Tetragonal RuPt2Zn from first principles

RuPt2Zn was modelled from RhPt2Zn (I-4m2) by replacing Rh by Ru.

Structure relaxed by r2SCAN in our DFT code. Relaxed separately: the hybrid HSE06 (our DFT code).

Computing times, on virtual CPUs of a shared AMD EPYC server
Method | k-points | One run
r2SCAN (our DFT code) | 14×14×14 | 1.8 min on 1 CPU
TM (VASP) | 14×14×14 | not given
MS2 (VASP) | 14×14×14 | not given
HSE03 (our DFT code) | 11×11×11 | 54 s on 8 CPUs
HSE06 (our DFT code) | 11×11×11 | 53 s on 8 CPUs
PBEsol+DMFT (w2dynamics) | 16×16×16 | not given
One run is the wall time to compute the 4-atom cell from scratch, at fixed geometry with those k-points, plus any analysis of its bands, orbitals and charges, which differs between methods. DMFT's k-points and times are for primitive cells, which can have fewer atoms, and one run covers its bands and all the iterations of its loop.

The plasma energy is the unscreened one, from the bands' slopes on the Fermi surface, which was sampled on a fine grid of its own, and not on the k-mesh. It is not the plasmon's energy, which is shifted by transitions between bands. Among metals that have been measured, Drude fits to optical data mostly come within 10% of such values for simple and noble metals. They are up to about 40% lower for transition metals and their compounds, and lower still for strongly correlated ones. The mean over directions is a root mean square. Spin-orbit coupling can matter with Pt: in tests on metals with 5d elements, it lowered the plasma energy by 5% typically and 17% at most. The resistivity is only the part that phonons cause in a perfect, ordered crystal, by the Boltzmann equation with harmonic phonons and no thermal expansion. In tests, half of 74 compounds measured 1.1 to 2 times r2SCAN's value, or 1.2 to 2.1 times PBEsol's, in part from their defects. A quarter measured more, carbides often several times as much, and a few about a third less than was computed. Spin-orbit coupling is left out, and can matter with Pt: in tests with Ta, W, Re, Ir and Pt, leaving it out put the resistivity 4 to 36% low. The mean over directions is the inverse of the mean conductivity, and is near a polycrystal's value. HSE06 tends to make a metal's bands too wide and its moments too large, so a GGA is often nearer to measurement.

Property | Method and value
Formation energy (eV/atom) | r2SCAN gives −0.130, HSE06 gives −0.158
Volume per atom (Å³) | r2SCAN gives 14.36, HSE06 gives 14.27
Resistivity from phonons at 300 K (mean over directions), in μΩ cm | r2SCAN gives 50.7
Drude plasma energy (mean over directions), in eV | r2SCAN gives 2.96

It has no band gap in r2SCAN, and the states at the Fermi level are mainly Ru d and Pt d. It has none in HSE03 or HSE06 either. Dynamical mean-field theory (PBEsol+DMFT in w2dynamics; U = 4.7 eV and J = 0.62 eV on Ru d) describes the paramagnet at 600 K. Such results depend on U and J. The paramagnet is a Fermi liquid. It has a mass enhancement of 1.2 and no large unscreened d moment.

At 0 K, r2SCAN finds no imaginary vibration in a supercell of 500 atoms.

{"space_group": "I-4m2 (No. 119)", "abc_angstrom": [3.908, 3.908, 7.522], "angles": [90, 90, 90], "sites": [["Zn", "2c", 0, 0.5, 0.25], ["Ru", "2a", 0, 0, 0], ["Pt", "2b", 0, 0, 0.5], ["Pt", "2d", 0.5, 0, 0.25]]}